Relaxed structures: Ag2AsS3

Films of Ag2AsS3 with (010) faces were cut to different thicknesses. Each has the bulk's composition, and bare surfaces. Indices refer to the conventional cell of the ordered crystal (Imm2). The in-plane lattice was held at the bulk's, and all atoms relaxed.

Ag2AsS3 (Imm2), relaxed in PBEsol:
{"group": "Imm2", "cell": {"a": 4.327, "b": 11.379, "c": 5.289}, "sites": [["Ag", "4d", 0, 0.3418, 0.9948], ["As", "2a", 0, 0, 0.012], ["S", "2b", 0, 0.5, 0.3282], ["S", "4d", 0, 0.1574, 0.2621]]}

The (010) surface of Ag2AsS3 (Imm2), 5.7 Å film, relaxed in r2SCAN:
6
Lattice="4.3592 0 0 0 5.4226 0 0 0 16.5983" pbc="T T F"
S 2.18 1.307 6.444
Ag 0 0.15 6.83
As 2.18 2.498 8.299
S 0 3.515 8.299
Ag 0 0.15 9.768
S 2.18 1.307 10.155

The (010) surface of Ag2AsS3 (Imm2), 5.7 Å film, relaxed in PBEsol:
6
Lattice="4.3265 0 0 0 5.2894 0 0 0 16.5983" pbc="T T F"
S 2.163 1.237 6.432
Ag 0 0.171 6.837
As 2.163 2.443 8.299
S 0 3.447 8.299
Ag 0 0.171 9.761
S 2.163 1.237 10.166

The (010) surface of Ag2AsS3 (Imm2), 11.4 Å film, relaxed in r2SCAN:
12
Lattice="4.3592 0 0 0 5.4226 0 0 0 22.287" pbc="T T F"
S 2.18 1.327 6.445
Ag 0 0.235 6.994
As 2.18 2.582 8.24
S 0 3.541 8.289
S 2.18 1.26 10.045
Ag 0 5.404 10.129
Ag 2.18 2.692 12.158
S 0 3.971 12.242
S 2.18 0.83 13.998
As 0 5.293 14.047
Ag 2.18 2.946 15.293
S 0 4.038 15.842

The (010) surface of Ag2AsS3 (Imm2), 11.4 Å film, relaxed in PBEsol:
12
Lattice="4.3265 0 0 0 5.2894 0 0 0 22.287" pbc="T T F"
S 2.163 1.257 6.481
Ag 0 0.261 7.043
As 2.163 2.536 8.277
S 0 3.469 8.318
S 2.163 1.2 10.097
Ag 0 5.273 10.127
Ag 2.163 2.628 12.16
S 0 3.845 12.19
S 2.163 0.825 13.969
As 0 5.181 14.01
Ag 2.163 2.905 15.244
S 0 3.901 15.806

The (010) surface of Ag2AsS3 (Imm2), 17.1 Å film, relaxed in r2SCAN:
18
Lattice="4.3592 0 0 0 5.4226 0 0 0 27.9757" pbc="T T F"
S 2.18 1.342 6.429
Ag 0 0.248 6.975
As 2.18 2.588 8.229
S 0 3.557 8.272
S 2.18 1.281 10.04
Ag 0 0.002 10.104
Ag 2.18 2.704 12.188
S 0 3.994 12.223
S 2.18 0.854 13.988
As 0 5.339 13.988
Ag 2.18 2.704 15.787
S 0 3.994 15.753
Ag 0 0.002 17.872
S 2.18 1.281 17.936
As 2.18 2.588 19.746
S 0 3.557 19.703
Ag 0 0.248 21.001
S 2.18 1.342 21.547

The (010) surface of Ag2AsS3 (Imm2), 17.1 Å film, relaxed in PBEsol:
18
Lattice="4.3265 0 0 0 5.2894 0 0 0 27.9757" pbc="T T F"
S 2.163 1.263 6.496
Ag 0 0.267 7.055
As 2.163 2.538 8.297
S 0 3.476 8.33
S 2.163 1.213 10.121
Ag 0 5.286 10.13
Ag 2.163 2.656 12.19
S 0 3.88 12.216
S 2.163 0.878 13.988
As 0 5.243 13.988
Ag 2.163 2.656 15.786
S 0 3.88 15.76
Ag 0 5.286 17.846
S 2.163 1.213 17.855
S 0 3.476 19.646
As 2.163 2.538 19.679
Ag 0 0.267 20.921
S 2.163 1.263 21.48

The (010) surface of Ag2AsS3 (Imm2), 22.8 Å film, relaxed in r2SCAN:
24
Lattice="4.3592 0 0 0 5.4226 0 0 0 33.6645" pbc="T T F"
S 2.18 1.349 6.412
Ag 0 0.256 6.958
As 2.18 2.594 8.213
S 0 3.565 8.257
S 2.18 1.288 10.023
Ag 0 0.008 10.089
Ag 2.18 2.711 12.173
S 0 3.999 12.208
S 2.18 0.863 13.971
As 0 5.338 13.978
S 0 4.008 15.749
Ag 2.18 2.719 15.759
Ag 0 0.008 17.905
S 2.18 1.296 17.915
As 2.18 2.627 19.686
S 0 3.574 19.693
S 2.18 1.288 21.457
Ag 0 5.422 21.491
Ag 2.18 2.719 23.576
S 0 3.999 23.642
S 2.18 0.854 25.408
As 0 5.305 25.451
Ag 2.18 2.967 26.706
S 0 4.061 27.253

The (010) surface of Ag2AsS3 (Imm2), 22.8 Å film, relaxed in PBEsol:
24
Lattice="4.3265 0 0 0 5.2894 0 0 0 33.6645" pbc="T T F"
S 2.163 1.268 6.508
Ag 0 0.271 7.067
As 2.163 2.542 8.31
S 0 3.482 8.345
Ag 0 0 10.149
S 2.163 1.216 10.134
Ag 2.163 2.658 12.205
S 0 3.881 12.23
S 2.163 0.88 14
As 0 5.241 14.007
Ag 2.163 2.665 15.784
S 0 3.89 15.785
Ag 0 0.02 17.88
S 2.163 1.245 17.88
As 2.163 2.596 19.657
S 0 3.525 19.665
S 2.163 1.236 21.434
Ag 0 0.014 21.459
Ag 2.163 2.644 23.516
S 0 3.861 23.531
S 2.163 0.837 25.32
As 0 5.187 25.355
Ag 2.163 2.916 26.597
S 0 3.912 27.156
